Relaxed structures: LaTl3

In LaTl3, every La atom was replaced by Ca or Lu. Each began in the structure of LaTl3, and the atoms and the lattice relaxed within its symmetry.

LaTl3 (Pm-3m), relaxed in LDA (GPAW):
{"group": "Pm-3m", "cell": {"a": 4.729}, "sites": [["La", "1a", 0, 0, 0], ["Tl", "3c", 0, 0.5, 0.5]]}

CaTl3 (Pm-3m), relaxed in PBEsol (VASP):
{"group": "Pm-3m", "cell": {"a": 4.764}, "sites": [["Ca", "1a", 0, 0, 0], ["Tl", "3c", 0, 0.5, 0.5]]}

CaTl3 (Pm-3m), relaxed in LDA (GPAW):
{"group": "Pm-3m", "cell": {"a": 4.675}, "sites": [["Ca", "1a", 0, 0, 0], ["Tl", "3c", 0, 0.5, 0.5]]}

CaTl3 (Pm-3m), held on the lattice of LaTl3, relaxed in PBEsol (VASP):
{"group": "Pm-3m", "cell": {"a": 4.791}, "sites": [["Ca", "1a", 0, 0, 0], ["Tl", "3c", 0, 0.5, 0.5]]}

CaTl3 (Pm-3m), held on the lattice of LaTl3, relaxed in LDA (GPAW):
{"group": "Pm-3m", "cell": {"a": 4.729}, "sites": [["Ca", "1a", 0, 0, 0], ["Tl", "3c", 0, 0.5, 0.5]]}
